TbNi2Sb2 (P4/nmm)

The starting structure is Materials Project mp-1086656.

VASP relaxed the atoms and the lattice in PBE, with PBE PAW potentials (Ni_pv, Sb, Tb_3), a 520 eV cutoff, Gaussian smearing of 0.1 eV and 6×6×3 k-points along the computed cell's own vectors. The spins are collinear and spin–orbit coupling is left out, so no moment has an orbital part. An atom's moment is the part within a sphere round it, so the atoms' moments needn't add up to the cell's.

Computing times, on virtual CPUs of a shared Intel Xeon server
Method | k-points | Work | Runs | Total CPU time
PBE (VASP) | 6×6×3 | 1 cell of 10 atoms, relaxed | 6 | 3.7 h
A total includes any relaxation, mostly from another method's geometry, and further runs for band edges, spin states, other properties or references, whose cells and meshes can differ.

The 4f electrons of Tb are frozen in the core, as in Tb³⁺, so no computed moment includes theirs. By Hund's rules the free ion has 9 μB, from spin and orbit together, and a crystal's field can lower that. The PBE formation energy is against the pure elements, each relaxed by the same method, and has no fitted corrections. In a test on known compounds, such values lay typically 0.05 eV per atom from measured enthalpies, and over 0.18 in one case of ten. It doesn't show whether the crystal is stable against other compounds.

The crystal is tetragonal (P4/nmm). Its 10-atom cell in fractional coordinates:
a, b, c = 4.409, 4.409, 10.03 Å; α, β, γ = 90°, 90°, 90°
Ni 0 0 0
Ni 0.5 0.5 0
Ni 0 0.5 0.6278
Ni 0.5 0 0.3723
Sb 0 0 0.5
Sb 0.5 0.5 0.5
Sb 0 0.5 0.8729
Sb 0.5 0 0.1271
Tb 0 0.5 0.2343
Tb 0.5 0 0.7657

Spin moments in μB, without the 4f electrons of Tb, in the same order of atoms:
PBE: 0.00 0.00 0.00 0.00 0.00 0.00 0.00 0.00 0.00 0.00

Net spin moment of the 10-atom cell, without the 4f electrons of Tb: PBE gives 0.00 μB
Formation energy: PBE gives −0.575 eV/atom
Volume: PBE gives 19.50 Å³ per atom

In PBE the state given has no atom with a moment of 0.1 μB or more, and no gap or one of under 0.1 eV. Its spins started with sizes of 1.5 μB on Ni. The crystal was first relaxed from a start with parallel spins, and two other patterns of signs were then tried at that geometry. Both ended with much the same moments as the first. An order that wasn't tried may lie lower. The relaxation kept the symmetry of the atoms and their starting spins. Any distortions of under 0.02 Å were then averaged out.